Relaxed structures: InGaTe2

In a sheet of InGaTe2, one In atom in 9 was replaced by Ni, Zn or Pb. All runs used one cell of 36 atoms, in which the atoms and the in-plane lattice relaxed.

Ni substituting for In in a sheet of InGaTe2, 1 in 9, spin-polarized, relaxed in r2SCAN:
36
Lattice="6.2953 -10.9038 0 6.2953 10.9038 0 0 0 18.3696" pbc="T T F"
Te 6.308 -6.05 6.497
Te 8.394 -2.438 6.497
Te 6.305 1.217 6.514
Te 10.483 1.217 6.514
Te 8.394 4.835 6.514
Te 4.184 4.854 6.497
Te 4.138 -2.389 6.753
Te 2.098 1.144 6.753
Te 6.354 8.515 6.753
Ga 8.394 -4.846 7.744
Ga 8.394 2.423 7.742
Ga 6.259 -8.448 7.751
Ga 4.207 -4.894 7.751
Ga 6.342 -1.197 7.751
Ga 10.446 -1.197 7.751
Ga 4.233 2.456 7.751
Ga 6.285 6.01 7.751
Ga 2.098 -1.212 8.208
In 6.242 -8.453 10.36
In 4.194 -4.906 10.36
In 8.394 -4.846 10.37
In 6.346 -1.18 10.36
In 10.442 -1.18 10.36
In 8.394 2.423 10.37
In 4.25 2.451 10.36
In 6.298 5.998 10.36
Ni 2.098 -1.212 10.59
Te 4.081 -2.356 11.528
Te 2.098 1.078 11.528
Te 6.411 8.547 11.528
Te 6.309 -6.05 11.848
Te 8.394 -2.439 11.848
Te 6.304 1.216 11.84
Te 10.484 1.217 11.84
Te 8.394 4.836 11.84
Te 4.183 4.854 11.848

Ni substituting for In in a sheet of InGaTe2, 1 in 9, spin-polarized, relaxed in PBEsol:
36
Lattice="6.2272 -10.7858 0 6.2272 10.7858 0 0 0 18.3696" pbc="T T F"
Te 6.244 -5.982 6.476
Te 8.303 -2.417 6.476
Te 6.238 1.205 6.499
Te 10.367 1.205 6.499
Te 4.134 4.804 6.476
Te 8.303 4.781 6.499
Te 4.068 -2.349 6.781
Te 2.076 1.103 6.781
Te 6.31 8.437 6.781
Ga 6.189 -8.352 7.749
Ga 4.165 -4.846 7.749
Ga 8.303 -4.794 7.745
Ga 6.279 -1.184 7.749
Ga 10.327 -1.184 7.749
Ga 4.19 2.434 7.749
Ga 8.303 2.397 7.743
Ga 6.214 5.94 7.749
Ga 2.076 -1.198 8.311
In 6.163 -8.348 10.343
In 4.155 -4.869 10.343
In 6.295 -1.164 10.343
In 10.311 -1.164 10.343
In 4.215 2.438 10.343
In 6.224 5.916 10.343
In 8.303 -4.794 10.355
In 8.303 2.397 10.355
Ni 2.076 -1.198 10.648
Te 4.042 -2.334 11.513
Te 2.076 1.072 11.513
Te 6.337 8.452 11.513
Te 6.235 1.203 11.845
Te 10.37 1.203 11.845
Te 8.303 4.784 11.845
Te 6.247 -5.981 11.861
Te 8.303 -2.419 11.861
Te 4.132 4.805 11.861

Zn substituting for In in a sheet of InGaTe2, 1 in 9, spin-polarized, relaxed in r2SCAN:
36
Lattice="6.3236 -10.9528 0 6.3236 10.9528 0 0 0 18.3696" pbc="T T F"
Te 6.332 -6.08 6.526
Te 8.431 -2.444 6.526
Te 6.329 1.22 6.539
Te 10.534 1.22 6.539
Te 4.207 4.873 6.526
Te 8.431 4.862 6.539
Te 4.2 -2.425 6.679
Te 2.108 1.199 6.679
Te 6.339 8.528 6.679
Ga 6.297 -8.494 7.763
Ga 4.224 -4.904 7.763
Ga 8.431 -4.868 7.757
Ga 6.359 -1.206 7.763
Ga 10.504 -1.206 7.763
Ga 8.431 2.434 7.752
Ga 4.243 2.459 7.763
Ga 6.315 6.049 7.763
Ga 2.108 -1.217 7.985
In 6.303 -8.507 10.38
In 4.215 -4.892 10.38
In 8.431 -4.868 10.378
In 6.344 -1.205 10.38
In 10.519 -1.205 10.38
In 4.236 2.445 10.38
In 8.431 2.434 10.37
In 6.324 6.061 10.38
Zn 2.108 -1.217 10.492
Te 4.15 -2.396 11.636
Te 2.108 1.141 11.636
Te 6.389 8.557 11.636
Te 6.331 -6.081 11.822
Te 8.431 -2.443 11.822
Te 6.333 1.223 11.814
Te 10.53 1.223 11.814
Te 4.208 4.872 11.822
Te 8.431 4.857 11.814

Zn substituting for In in a sheet of InGaTe2, 1 in 9, spin-polarized, relaxed in PBEsol:
36
Lattice="6.2622 -10.8464 0 6.2622 10.8464 0 0 0 18.3696" pbc="T T F"
Te 6.273 -6.019 6.515
Te 8.35 -2.423 6.515
Te 6.268 1.209 6.531
Te 10.431 1.209 6.531
Te 4.164 4.827 6.515
Te 8.35 4.814 6.531
Te 4.155 -2.399 6.688
Te 2.087 1.182 6.688
Te 6.282 8.448 6.688
Ga 6.232 -8.406 7.768
Ga 4.185 -4.862 7.768
Ga 8.35 -4.821 7.763
Ga 6.303 -1.194 7.768
Ga 10.396 -1.194 7.768
Ga 4.205 2.44 7.768
Ga 8.35 2.41 7.757
Ga 6.252 5.985 7.768
Ga 2.087 -1.205 8.018
In 6.234 -8.418 10.37
In 4.177 -4.854 10.37
In 8.35 -4.821 10.368
In 6.292 -1.19 10.37
In 10.407 -1.19 10.37
In 4.203 2.429 10.37
In 8.35 2.41 10.358
In 6.26 5.992 10.37
Zn 2.087 -1.205 10.5
Te 4.114 -2.375 11.631
Te 2.087 1.135 11.631
Te 6.323 8.471 11.631
Te 6.273 -6.02 11.831
Te 8.35 -2.423 11.831
Te 6.274 1.212 11.818
Te 10.425 1.212 11.818
Te 4.164 4.827 11.831
Te 8.35 4.807 11.818

Pb substituting for In in a sheet of InGaTe2, 1 in 9, spin-polarized, relaxed in r2SCAN:
36
Lattice="6.3278 -10.9601 0 6.3278 10.9601 0 0 0 18.3696" pbc="T T F"
Te 4.309 -2.488 6.445
Te 2.109 1.322 6.445
Te 6.237 8.472 6.445
Te 6.323 -6.092 6.581
Te 8.437 -2.43 6.581
Te 6.323 1.215 6.577
Te 10.551 1.215 6.577
Te 4.223 4.868 6.581
Te 8.437 4.876 6.577
Ga 2.109 -1.218 7.466
Ga 6.344 -8.531 7.769
Ga 4.221 -4.854 7.769
Ga 8.437 -4.871 7.778
Ga 6.314 -1.229 7.769
Ga 10.56 -1.229 7.769
Ga 4.202 2.429 7.769
Ga 8.437 2.436 7.775
Ga 6.325 6.107 7.769
In 6.355 -8.536 10.395
In 8.437 -4.871 10.392
In 4.222 -4.842 10.395
Pb 2.109 -1.218 10.384
In 6.305 -1.236 10.395
In 10.57 -1.236 10.395
In 4.191 2.424 10.395
In 8.437 2.436 10.386
In 6.324 6.118 10.395
Te 6.322 -6.092 11.805
Te 8.437 -2.429 11.805
Te 6.322 1.215 11.803
Te 10.552 1.215 11.803
Te 4.224 4.868 11.805
Te 8.437 4.878 11.803
Te 4.29 -2.477 11.945
Te 2.109 1.301 11.945
Te 6.256 8.483 11.945

Pb substituting for In in a sheet of InGaTe2, 1 in 9, spin-polarized, relaxed in PBEsol:
36
Lattice="6.2689 -10.8581 0 6.2689 10.8581 0 0 0 18.3696" pbc="T T F"
Te 4.28 -2.471 6.47
Te 2.09 1.323 6.47
Te 6.168 8.387 6.47
Te 6.268 -6.033 6.565
Te 8.359 -2.412 6.565
Te 6.265 1.204 6.57
Te 10.452 1.204 6.57
Te 4.18 4.825 6.565
Te 8.359 4.83 6.57
Ga 2.09 -1.206 7.509
Ga 6.278 -8.441 7.775
Ga 4.187 -4.82 7.775
Ga 8.359 -4.826 7.782
Ga 6.268 -1.216 7.775
Ga 10.45 -1.216 7.775
Ga 4.17 2.417 7.775
Ga 8.359 2.413 7.782
Ga 6.261 6.038 7.775
In 6.282 -8.444 10.382
In 4.187 -4.815 10.382
In 8.359 -4.826 10.385
Pb 2.09 -1.206 10.371
In 6.263 -1.218 10.382
In 10.454 -1.218 10.382
In 4.166 2.414 10.382
In 8.359 2.413 10.382
In 6.262 6.043 10.382
Te 6.267 -6.033 11.824
Te 8.359 -2.411 11.824
Te 6.263 1.203 11.813
Te 10.454 1.203 11.813
Te 4.181 4.825 11.824
Te 8.359 4.832 11.813
Te 4.254 -2.456 11.918
Te 2.09 1.293 11.918
Te 6.194 8.402 11.918
